Computed properties of LiPdAu3C6N6 (P312)

LiPdAu3C6N6 was built from KNiAu3C6N6 (P312) by replacing Ni by Pd, then replacing K by Li.

How was it computed?
r2SCAN: meta-GGA DFT (VASP), gave the structure
PBEsol: plane-wave DFT (VASP), relaxed for itself

Computing times, on virtual CPUs of a shared AMD EPYC server
Method | k-points | One run
r2SCAN (VASP) | 5×5×4 | not given
PBEsol (VASP) | 5×5×4 | not given
PBEsol+DMFT (w2dynamics) | 6×6×4 | 8.1 min on 8 CPUs
One run is the wall time to compute the 17-atom cell from scratch, at fixed geometry with those k-points, plus any analysis of its bands, orbitals and charges, which differs between methods. DMFT's k-points and times are for primitive cells, which can have fewer atoms, and one run covers its bands and all the iterations of its loop.

A machine-learned potential finds that this structure, once disturbed, distorts and gains at least 71 meV per atom. The formation energy's elemental references include diamond-cubic C. The density of states is a broadened average over interpolated bands, and can be 20% or more from the value at the Fermi level itself. The k-mesh alone can make changes of about 3% in the density of states, so its trend here is hardly resolved. A review of the runs doubts the density of states, as the average over energy may be far from the value at the Fermi level itself, and can even change the other way.

Where are the atoms?
The crystal is trigonal (P312). Its primitive cell in extended XYZ format, in Å:
17
Lattice="6.1547 0 0 -3.0774 5.3302 0 0 0 8.2206" pbc="T T T"
C 1.915 0.19 2.294
C 5.032 1.564 2.294
C 2.285 3.576 2.294
C 3.87 3.576 5.927
C 4.239 0.19 5.927
C 1.123 1.564 5.927
N -0.81 1.931 1.228
N 1.811 3.663 1.228
N -1 5.067 1.228
N 1 5.067 6.992
N 0.81 1.931 6.992
N -1.811 3.663 6.992
Li 0 0 0
Pd 0 3.553 0
Au 4.603 0.896 4.11
Au 3.077 3.538 4.11
Au 1.552 0.896 4.11

What does the calculation predict?
Formation energy (eV/atom): r2SCAN gives 0.292, PBEsol gives 0.390
Volume per atom (Å³): r2SCAN gives 15.86, PBEsol gives 15.29
Density of states within 0.4 eV of E_F (states/eV per atom): r2SCAN gives 0.33, PBEsol gives 0.33

It has no band gap in r2SCAN, and the states at the Fermi level are mainly Pd d. The hybrid HSE06 in the program VASP has no result, as it failed a test of convergence. The machine-learned potential MACE-MPA-0 has no result, as it relaxes the parent to another structure. Dynamical mean-field theory (PBEsol+DMFT in w2dynamics; U = 5.2 eV and J = 0.7 eV on Pd d; a static U of 6 eV on N p) describes the paramagnet at 600 K. Such results depend on U and J, and a gap is typically 0.6 eV off. The paramagnet is an insulator, whose states are 8% Pd d just below the gap and 57% just above. It has a gap of about 0.7 eV and unscreened d moments of up to 1.4 μB.

What is known of its stability?
In r2SCAN it is unstable against its elements.